Relaxed structures: TiTaNi2Al4

A uniaxial stress strained TiTaNi2Al4 along [001]. Positive strain is tensile. Indices refer to the conventional cell of the ordered crystal (Pmm2). The atoms and the rest of the lattice relaxed, so that the only stress is the imposed one.

TiTaNi2Al4 (Pmm2), relaxed in r2SCAN (our DFT code):
{"group": "Pmm2", "cell": {"a": 2.89, "b": 4.366, "c": 9.073}, "sites": [["Al", "1a", 0, 0, 0.4525], ["Al", "1b", 0, 0.5, 0.2495], ["Al", "1b", 0, 0.5, 0.79], ["Al", "1c", 0.5, 0, 0.726], ["Ni", "1c", 0.5, 0, 0.237], ["Ni", "1d", 0.5, 0.5, 0.0293], ["Ta", "1a", 0, 0, 0.9972], ["Ti", "1d", 0.5, 0.5, 0.5185]]}

TiTaNi2Al4 (Pmm2), relaxed in optPBE-vdW (VASP):
{"group": "Pmm2", "cell": {"a": 2.922, "b": 4.405, "c": 9.155}, "sites": [["Al", "1a", 0, 0, 0.4531], ["Al", "1b", 0, 0.5, 0.2499], ["Al", "1b", 0, 0.5, 0.7889], ["Al", "1c", 0.5, 0, 0.7269], ["Ni", "1c", 0.5, 0, 0.2367], ["Ni", "1d", 0.5, 0.5, 0.0302], ["Ta", "1a", 0, 0, 0.9957], ["Ti", "1d", 0.5, 0.5, 0.5186]]}

TiTaNi2Al4 (Pmm2), relaxed in HSE06 (our DFT code):
{"group": "Pmm2", "cell": {"a": 2.882, "b": 4.386, "c": 9.06}, "sites": [["Al", "1a", 0, 0, 0.4534], ["Al", "1b", 0, 0.5, 0.2477], ["Al", "1b", 0, 0.5, 0.7881], ["Al", "1c", 0.5, 0, 0.7288], ["Ni", "1c", 0.5, 0, 0.2395], ["Ni", "1d", 0.5, 0.5, 0.0287], ["Ta", "1a", 0, 0, 0.9962], ["Ti", "1d", 0.5, 0.5, 0.5176]]}

TiTaNi2Al4 (Pmm2), relaxed in HSE03+SOC (our DFT code):
{"group": "Pmm2", "cell": {"a": 2.887, "b": 4.384, "c": 9.07}, "sites": [["Al", "1a", 0, 0, 0.4529], ["Al", "1b", 0, 0.5, 0.2482], ["Al", "1b", 0, 0.5, 0.7888], ["Al", "1c", 0.5, 0, 0.7278], ["Ni", "1c", 0.5, 0, 0.2385], ["Ni", "1d", 0.5, 0.5, 0.0293], ["Ta", "1a", 0, 0, 0.9963], ["Ti", "1d", 0.5, 0.5, 0.5183]]}

TiTaNi2Al4 (Pmm2), -1% uniaxial strain along [001], relaxed in r2SCAN (our DFT code):
{"group": "Pmm2", "cell": {"a": 2.906, "b": 4.367, "c": 8.984}, "sites": [["Al", "1a", 0, 0, 0.454], ["Al", "1b", 0, 0.5, 0.2489], ["Al", "1b", 0, 0.5, 0.7888], ["Al", "1c", 0.5, 0, 0.727], ["Ni", "1c", 0.5, 0, 0.2379], ["Ni", "1d", 0.5, 0.5, 0.0285], ["Ta", "1a", 0, 0, 0.9979], ["Ti", "1d", 0.5, 0.5, 0.5171]]}

TiTaNi2Al4 (Pmm2), -1% uniaxial strain along [001], relaxed in PBEsol (our DFT code):
{"group": "Pmm2", "cell": {"a": 2.897, "b": 4.359, "c": 8.963}, "sites": [["Al", "1a", 0, 0, 0.4538], ["Al", "1b", 0, 0.5, 0.2496], ["Al", "1b", 0, 0.5, 0.7892], ["Al", "1c", 0.5, 0, 0.7265], ["Ni", "1c", 0.5, 0, 0.2367], ["Ni", "1d", 0.5, 0.5, 0.0293], ["Ta", "1a", 0, 0, 0.9974], ["Ti", "1d", 0.5, 0.5, 0.5175]]}

TiTaNi2Al4 (Pmm2), -1% uniaxial strain along [001], relaxed in optPBE-vdW (VASP):
{"group": "Pmm2", "cell": {"a": 2.938, "b": 4.407, "c": 9.064}, "sites": [["Al", "1a", 0, 0, 0.4546], ["Al", "1b", 0, 0.5, 0.2493], ["Al", "1b", 0, 0.5, 0.7879], ["Al", "1c", 0.5, 0, 0.7277], ["Ni", "1c", 0.5, 0, 0.2377], ["Ni", "1d", 0.5, 0.5, 0.0295], ["Ta", "1a", 0, 0, 0.9963], ["Ti", "1d", 0.5, 0.5, 0.5171]]}

TiTaNi2Al4 (Pmm2), -1% uniaxial strain along [001], relaxed in HSE06 (our DFT code):
{"group": "Pmm2", "cell": {"a": 2.889, "b": 4.397, "c": 8.972}, "sites": [["Al", "1a", 0, 0, 0.4551], ["Al", "1b", 0, 0.5, 0.2473], ["Al", "1b", 0, 0.5, 0.7872], ["Al", "1c", 0.5, 0, 0.7293], ["Ni", "1c", 0.5, 0, 0.2405], ["Ni", "1d", 0.5, 0.5, 0.028], ["Ta", "1a", 0, 0, 0.9965], ["Ti", "1d", 0.5, 0.5, 0.5162]]}

TiTaNi2Al4 (Pmm2), -1% uniaxial strain along [001], relaxed in HSE03+SOC (our DFT code):
{"group": "Pmm2", "cell": {"a": 2.896, "b": 4.393, "c": 8.98}, "sites": [["Al", "1a", 0, 0, 0.4545], ["Al", "1b", 0, 0.5, 0.2477], ["Al", "1b", 0, 0.5, 0.7878], ["Al", "1c", 0.5, 0, 0.7284], ["Ni", "1c", 0.5, 0, 0.2395], ["Ni", "1d", 0.5, 0.5, 0.0286], ["Ta", "1a", 0, 0, 0.9967], ["Ti", "1d", 0.5, 0.5, 0.5168]]}

TiTaNi2Al4 (Pmm2), -2% uniaxial strain along [001], relaxed in r2SCAN (our DFT code):
{"group": "Pmm2", "cell": {"a": 2.929, "b": 4.362, "c": 8.893}, "sites": [["Al", "1a", 0, 0, 0.4554], ["Al", "1b", 0, 0.5, 0.2481], ["Al", "1b", 0, 0.5, 0.7876], ["Al", "1c", 0.5, 0, 0.7281], ["Ni", "1c", 0.5, 0, 0.2387], ["Ni", "1d", 0.5, 0.5, 0.0276], ["Ta", "1a", 0, 0, 0.9988], ["Ti", "1d", 0.5, 0.5, 0.5156]]}

TiTaNi2Al4 (Pmm2), -2% uniaxial strain along [001], relaxed in PBEsol (our DFT code):
{"group": "Pmm2", "cell": {"a": 2.918, "b": 4.357, "c": 8.873}, "sites": [["Al", "1a", 0, 0, 0.4553], ["Al", "1b", 0, 0.5, 0.2489], ["Al", "1b", 0, 0.5, 0.788], ["Al", "1c", 0.5, 0, 0.7276], ["Ni", "1c", 0.5, 0, 0.2376], ["Ni", "1d", 0.5, 0.5, 0.0285], ["Ta", "1a", 0, 0, 0.9982], ["Ti", "1d", 0.5, 0.5, 0.5159]]}

TiTaNi2Al4 (Pmm2), -2% uniaxial strain along [001], relaxed in optPBE-vdW (VASP):
{"group": "Pmm2", "cell": {"a": 2.958, "b": 4.407, "c": 8.972}, "sites": [["Al", "1a", 0, 0, 0.456], ["Al", "1b", 0, 0.5, 0.2486], ["Al", "1b", 0, 0.5, 0.7868], ["Al", "1c", 0.5, 0, 0.7286], ["Ni", "1c", 0.5, 0, 0.2386], ["Ni", "1d", 0.5, 0.5, 0.0287], ["Ta", "1a", 0, 0, 0.9971], ["Ti", "1d", 0.5, 0.5, 0.5156]]}

TiTaNi2Al4 (Pmm2), -2% uniaxial strain along [001], relaxed in HSE06 (our DFT code):
{"group": "Pmm2", "cell": {"a": 2.901, "b": 4.403, "c": 8.881}, "sites": [["Al", "1a", 0, 0, 0.4566], ["Al", "1b", 0, 0.5, 0.2467], ["Al", "1b", 0, 0.5, 0.7862], ["Al", "1c", 0.5, 0, 0.73], ["Ni", "1c", 0.5, 0, 0.2415], ["Ni", "1d", 0.5, 0.5, 0.0272], ["Ta", "1a", 0, 0, 0.9971], ["Ti", "1d", 0.5, 0.5, 0.5147]]}

TiTaNi2Al4 (Pmm2), -2% uniaxial strain along [001], relaxed in HSE03+SOC (our DFT code):
{"group": "Pmm2", "cell": {"a": 2.91, "b": 4.398, "c": 8.889}, "sites": [["Al", "1a", 0, 0, 0.456], ["Al", "1b", 0, 0.5, 0.247], ["Al", "1b", 0, 0.5, 0.7868], ["Al", "1c", 0.5, 0, 0.7293], ["Ni", "1c", 0.5, 0, 0.2406], ["Ni", "1d", 0.5, 0.5, 0.0278], ["Ta", "1a", 0, 0, 0.9973], ["Ti", "1d", 0.5, 0.5, 0.5153]]}

TiTaNi2Al4 (Pmm2), -3% uniaxial strain along [001], relaxed in r2SCAN (our DFT code) (doubtful):
{"group": "Pmm2", "cell": {"a": 2.965, "b": 4.345, "c": 8.802}, "sites": [["Al", "1a", 0, 0, 0.4567], ["Al", "1b", 0, 0.5, 0.2471], ["Al", "1b", 0, 0.5, 0.7862], ["Al", "1c", 0.5, 0, 0.7299], ["Ni", "1c", 0.5, 0, 0.2392], ["Ni", "1d", 0.5, 0.5, 0.0268], ["Ta", "1a", 0, 0, 0.0002], ["Ti", "1d", 0.5, 0.5, 0.5139]]}

TiTaNi2Al4 (Pmm2), -3% uniaxial strain along [001], relaxed in PBEsol (our DFT code):
{"group": "Pmm2", "cell": {"a": 2.948, "b": 4.347, "c": 8.782}, "sites": [["Al", "1a", 0, 0, 0.4567], ["Al", "1b", 0, 0.5, 0.2479], ["Al", "1b", 0, 0.5, 0.7867], ["Al", "1c", 0.5, 0, 0.7291], ["Ni", "1c", 0.5, 0, 0.2383], ["Ni", "1d", 0.5, 0.5, 0.0276], ["Ta", "1a", 0, 0, 0.9995], ["Ti", "1d", 0.5, 0.5, 0.5142]]}

TiTaNi2Al4 (Pmm2), -3% uniaxial strain along [001], relaxed in optPBE-vdW (VASP):
{"group": "Pmm2", "cell": {"a": 2.99, "b": 4.394, "c": 8.881}, "sites": [["Al", "1a", 0, 0, 0.4572], ["Al", "1b", 0, 0.5, 0.2476], ["Al", "1b", 0, 0.5, 0.7856], ["Al", "1c", 0.5, 0, 0.7301], ["Ni", "1c", 0.5, 0, 0.2392], ["Ni", "1d", 0.5, 0.5, 0.028], ["Ta", "1a", 0, 0, 0.9984], ["Ti", "1d", 0.5, 0.5, 0.514]]}

TiTaNi2Al4 (Pmm2), -3% uniaxial strain along [001], relaxed in HSE06 (our DFT code):
{"group": "Pmm2", "cell": {"a": 2.917, "b": 4.405, "c": 8.791}, "sites": [["Al", "1a", 0, 0, 0.4581], ["Al", "1b", 0, 0.5, 0.2459], ["Al", "1b", 0, 0.5, 0.7848], ["Al", "1c", 0.5, 0, 0.7311], ["Ni", "1c", 0.5, 0, 0.2425], ["Ni", "1d", 0.5, 0.5, 0.0265], ["Ta", "1a", 0, 0, 0.9978], ["Ti", "1d", 0.5, 0.5, 0.5132]]}

TiTaNi2Al4 (Pmm2), -3% uniaxial strain along [001], relaxed in HSE03+SOC (our DFT code):
{"group": "Pmm2", "cell": {"a": 2.928, "b": 4.399, "c": 8.799}, "sites": [["Al", "1a", 0, 0, 0.4575], ["Al", "1b", 0, 0.5, 0.2462], ["Al", "1b", 0, 0.5, 0.7855], ["Al", "1c", 0.5, 0, 0.7304], ["Ni", "1c", 0.5, 0, 0.2415], ["Ni", "1d", 0.5, 0.5, 0.027], ["Ta", "1a", 0, 0, 0.9981], ["Ti", "1d", 0.5, 0.5, 0.5138]]}

TiTaNi2Al4 (Pmm2), -3% uniaxial strain along [001], other dimensions held, relaxed in r2SCAN (our DFT code):
{"group": "Pmm2", "cell": {"a": 2.888, "b": 4.367, "c": 8.802}, "sites": [["Al", "1a", 0, 0, 0.457], ["Al", "1b", 0, 0.5, 0.2488], ["Al", "1b", 0, 0.5, 0.787], ["Al", "1c", 0.5, 0, 0.727], ["Ni", "1c", 0.5, 0, 0.2398], ["Ni", "1d", 0.5, 0.5, 0.0273], ["Ta", "1a", 0, 0, 0.9978], ["Ti", "1d", 0.5, 0.5, 0.5154]]}

TiTaNi2Al4 (Pmm2), -3% uniaxial strain along [001], other dimensions held, relaxed in PBEsol (our DFT code):
{"group": "Pmm2", "cell": {"a": 2.881, "b": 4.357, "c": 8.782}, "sites": [["Al", "1a", 0, 0, 0.4568], ["Al", "1b", 0, 0.5, 0.2496], ["Al", "1b", 0, 0.5, 0.7872], ["Al", "1c", 0.5, 0, 0.7266], ["Ni", "1c", 0.5, 0, 0.2387], ["Ni", "1d", 0.5, 0.5, 0.028], ["Ta", "1a", 0, 0, 0.9974], ["Ti", "1d", 0.5, 0.5, 0.5156]]}

TiTaNi2Al4 (Pmm2), -3% uniaxial strain along [001], other dimensions held, relaxed in optPBE-vdW (VASP):
{"group": "Pmm2", "cell": {"a": 2.922, "b": 4.405, "c": 8.881}, "sites": [["Al", "1a", 0, 0, 0.4576], ["Al", "1b", 0, 0.5, 0.2492], ["Al", "1b", 0, 0.5, 0.786], ["Al", "1c", 0.5, 0, 0.7276], ["Ni", "1c", 0.5, 0, 0.2397], ["Ni", "1d", 0.5, 0.5, 0.0281], ["Ta", "1a", 0, 0, 0.9965], ["Ti", "1d", 0.5, 0.5, 0.5153]]}

TiTaNi2Al4 (Pmm2), -3% uniaxial strain along [001], other dimensions held, relaxed in HSE06 (our DFT code):
{"group": "Pmm2", "cell": {"a": 2.879, "b": 4.389, "c": 8.791}, "sites": [["Al", "1a", 0, 0, 0.4578], ["Al", "1b", 0, 0.5, 0.2472], ["Al", "1b", 0, 0.5, 0.7854], ["Al", "1c", 0.5, 0, 0.7294], ["Ni", "1c", 0.5, 0, 0.2422], ["Ni", "1d", 0.5, 0.5, 0.0268], ["Ta", "1a", 0, 0, 0.9969], ["Ti", "1d", 0.5, 0.5, 0.5143]]}

TiTaNi2Al4 (Pmm2), -3% uniaxial strain along [001], other dimensions held, relaxed in HSE03+SOC (our DFT code):
{"group": "Pmm2", "cell": {"a": 2.886, "b": 4.385, "c": 8.799}, "sites": [["Al", "1a", 0, 0, 0.4573], ["Al", "1b", 0, 0.5, 0.2475], ["Al", "1b", 0, 0.5, 0.786], ["Al", "1c", 0.5, 0, 0.7286], ["Ni", "1c", 0.5, 0, 0.2414], ["Ni", "1d", 0.5, 0.5, 0.0273], ["Ta", "1a", 0, 0, 0.997], ["Ti", "1d", 0.5, 0.5, 0.5149]]}
